Computed properties of Sc4ZnN3 (P63/mmc)

The starting structure is a calculated one from the Open Quantum Materials Database.

The geometry is from r2SCAN (500 eV cutoff) under symmetry constraints. Values from PBEsol and the machine-learned potential MACE-MPA-0 follow a separate relaxation.

Computing times, on virtual CPUs of a shared AMD EPYC server
Method | k-points | One run
r2SCAN | 13×13×2 | 84 s on 1 CPU
PBEsol | 13×13×2 | 48 s on 1 CPU
r2SCAN+rVV10 | 13×13×2 | 54 s on 1 CPU
HSE06 | 7×7×1 | 63 s on 2 CPUs
MACE-MPA-0 | n/a | under 1 s on 1 CPU
One run is the wall time to compute the 16-atom cell from scratch, at fixed geometry with those k-points, plus any analysis of its bands, orbitals and charges, which differs between methods.

The density of states is a broadened average over interpolated bands, and can be 20% or more from the value at the Fermi level itself. The k-mesh alone can make changes of about 3% in the density of states, so its trend here is hardly resolved.

The crystal is hexagonal (P63/mmc). Its primitive cell in POSCAR format:
Sc4ZnN3
1.0
3.1899 0 0
-1.5949 2.7625 0
0 0 24.6618
N Sc Zn
6 8 2
Direct
0 0 0
0 0 0.5
0.3333 0.6667 0.607
0.6667 0.3333 0.393
0.6667 0.3333 0.107
0.3333 0.6667 0.893
0 0 0.1548
0 0 0.8452
0 0 0.6548
0 0 0.3452
0.3333 0.6667 0.0515
0.6667 0.3333 0.9485
0.6667 0.3333 0.5515
0.3333 0.6667 0.4485
0.3333 0.6667 0.25
0.6667 0.3333 0.75

Formation energy (eV/atom): r2SCAN gives −1.687, PBEsol gives −1.604, MACE-MPA-0 gives −1.518
Bulk modulus (GPa): PBEsol gives 136, MACE-MPA-0 gives 111
Density of states within 0.4 eV of E_F (states/eV per atom): r2SCAN gives 0.36, PBEsol gives 0.41
Shear modulus (GPa): PBEsol gives 66, MACE-MPA-0 gives 85

At 0 K, PBEsol finds no imaginary vibration at the zone centre.